Orthorhombic K2NaLiZn2S4 from first principles

This crystal was derived from KLiZnTe2 (I-4m2) by replacing 50% of the Li by Na in an ordered pattern, then replacing Te by S.

We optimised the atoms and lattice with plane-wave r2SCAN in our DFT code, keeping the symmetry. We then ran the hybrid HSE06 (our DFT code) on the result. For comparison we relaxed it with PBEsol (our DFT code) and the machine-learned potential PET-OMAD-S.

Computing times, on virtual CPUs of a shared AMD EPYC server
Method | k-points | One run
r2SCAN (our DFT code) | 4×5×5 | 63 s on 1 CPU
PBEsol (our DFT code) | 4×5×5 | 42 s on 1 CPU
SCAN (GPAW) | 4×5×5 | not given
TASK (GPAW) | 4×5×5 | not given
HSE06 (our DFT code) | 3×3×3 | 50 s on 1 CPU
HISS (our DFT code) | 3×3×3 | 56 s on 1 CPU
PET-OMAD-S | n/a | under 1 s on 1 CPU
One run is the wall time to compute the 10-atom cell from scratch, at fixed geometry with those k-points, plus any analysis of its bands, orbitals and charges, which differs between methods.

The formation energy's elemental references include the S8 molecule.

The crystal is orthorhombic, C222 (No. 21), with a = 5.729 Å, b = 13.288 Å, c = 5.731 Å. Its sites are Na 2c (0, 1/2, 1/2); Li 2a (0, 0, 0); K 4k (1/4, 3/4, 0.246); Zn 2d (0, 0, 1/2), 2b (0, 1/2, 0); S 8l (0.236, 0.1029, 0.237).

At 0 K, r2SCAN finds no imaginary vibration at the zone centre.

Property | r2SCAN | HSE06 | PBEsol | PET-OMAD-S
Band gap (eV) | 2.67 | 3.23 | 2.09 | n/a
Formation energy (eV/atom) | −1.215 | n/a | −1.033 | −1.031
Volume per atom (Å³) | 21.81 | n/a | 21.27 | 21.25
Mean static permittivity | 11.9 | n/a | 13.2 | n/a
Bulk modulus (GPa) | n/a | n/a | 30 | 29
Harmonic-mean electron mass (m_e) | 0.282 | n/a | 0.252 | n/a
Mean electronic permittivity | 4.10 | n/a | 4.59 | n/a
Shear modulus (GPa) | n/a | n/a | 13 | 14
Debye temperature from elasticity (K) | n/a | n/a | 254 | 265

In r2SCAN the valence edge is mainly S p; the conduction edge is mainly K s, S s and Zn s. TASK in the program GPAW disagrees on the harmonic-mean electron mass, giving 0.379 m_e.